Crystal record: Li2ZnBr4 (I-4)

This crystal was modelled from Ag2ZnCl4 (I-4) by replacing Cl by Br, then replacing Ag by Li.

Our DFT code relaxed the cell in HSE06, with our DFT code's soft PAW datasets, plane waves to 420 eV, Gaussian smearing of 0.02 eV. That geometry also served for LAK (VASP). A copy was also relaxed with r2SCAN (our DFT code) and the machine-learned potential SevenNet-l3i5.

Computing times, on virtual CPUs of a shared AMD EPYC server
Method | k-points | One run
HSE06 (our DFT code) | 6×6×6 | 52 s on 4 CPUs
r2SCAN (our DFT code) | 6×6×6 | 34 s on 1 CPU
LAK (VASP) | 6×6×6 | not given
r2SCANh (VASP) | 3×3×3 | not given
SevenNet-l3i5 | n/a | under 1 s on 1 CPU
One run is the wall time to compute the 7-atom cell from scratch, at fixed geometry with those k-points, plus any analysis of its bands, orbitals and charges, which differs between methods. Semilocal runs correct the energies, forces and stresses of r2SCANh (VASP) for a coarse k-mesh, and a single run's time leaves them out.

The formation energy's elemental references include the Br2 molecule.

Tetragonal, I-4 (No. 82), with a = 5.768 Å, c = 11.779 Å
Br 8g (0.242, 0.241, 0.3783)
Zn 2b (0, 0, 1/2)
Li 2a (0, 0, 0), 2d (1/2, 0, 1/4)

Li has 4 Br at 2.54 to 2.55 Å; Zn has 4 Br at 2.43 Å.

At 0 K, HSE06 finds no imaginary vibration at the zone centre.

Property | Method and value
Band gap (eV) | HSE06 gives 5.17, r2SCAN gives 4.53, LAK gives 4.64
Formation energy (eV/atom) | HSE06 gives −1.463, r2SCAN gives −1.541, SevenNet-l3i5 gives −1.353
Volume per atom (Å³) | HSE06 gives 27.99, r2SCAN gives 27.18, SevenNet-l3i5 gives 28.67
Bulk modulus (GPa) | SevenNet-l3i5 gives 10
Harmonic-mean electron mass (m_e) | r2SCAN gives 0.413, LAK gives 0.410
Shear modulus (GPa) | SevenNet-l3i5 gives 3
Debye temperature from elasticity (K) | SevenNet-l3i5 gives 112

In HSE06 the gap is direct. Local-orbital optB88-vdW in the program CP2K disagrees on the Debye temperature from elasticity, giving 166 K. PBEsol in our DFT code disagrees on the Debye temperature from elasticity, giving 150 K.